InAl3SbAs3 (Pmm2)

InAl3SbAs3 was modelled from InAl3PAs3 (Pmm2; itself made from AlAs by substitution) by replacing P by Sb.

We optimised the atoms and lattice with plane-wave r2SCAN in VASP, keeping the symmetry. We then ran G0W0@HSE06 (VASP) on the result. For comparison we relaxed it with PBEsol (VASP).

Computing times, on virtual CPUs of a shared Intel Xeon server
Method | k-points | One run
r2SCAN (VASP) | 6×6×2 | not given
r2SCAN (GPAW) | 6×6×2 | 3.9 min on 4 CPUs
PBEsol (VASP) | 6×6×2 | not given
SCAN (GPAW) | 6×6×2 | 3.5 min on 4 CPUs
B3PW91 (PySCF) | 4×4×1 | not given
HSE06 (VASP) | 5×5×2 | not given
G0W0@HSE06 (VASP) | 4×4×1 | not given
evGW0@r2SCAN (VASP) | 4×4×1 | not given
One run is the wall time to compute the 8-atom cell from scratch, at fixed geometry with those k-points, plus any analysis of its bands, orbitals and charges, which differs between methods. Semilocal runs correct the energies, forces and stresses of HSE06 (VASP) for a coarse k-mesh, and a single run's time leaves them out.

The G0W0@HSE06 gap is rough, as its basis and k-mesh aren't fully converged. Spin-orbit coupling is left out of the properties listed below, though the crystal holds Sb.

Method | Band gap (eV) | Formation energy (eV/atom) | Volume per atom (Å³) | Bulk modulus (GPa)
r2SCAN | 1.19 | −0.451 | 25.78 | 66
G0W0@HSE06 | 1.79 | n/a | n/a | n/a
PBEsol | 0.72 | −0.270 | 25.70 | 63

In r2SCAN the gap is direct; the valence edge is mainly As p and Sb p; the conduction edge is mainly As s and Al s. The self-consistent evGW0@r2SCAN in the program VASP gives a band gap of 1.70 eV. The tight-binding model GFN1-xTB has no result, as it failed a test of convergence.

At 0 K, PBEsol finds no imaginary vibration at the zone centre.

The crystal is orthorhombic (Pmm2). Its primitive cell in POSCAR format:
InAl3SbAs3
1.0
0 4.1771 0
0 0 -4.1778
-11.8166 0 0
Al Sb As In
3 1 3 1
Direct
0 0 0.9848
0.5 0.5 0.7534
0.5 0.5 0.2563
0.5 0 0.1206
0 0.5 0.8688
0.5 0 0.6403
0 0.5 0.3703
0 0 0.5055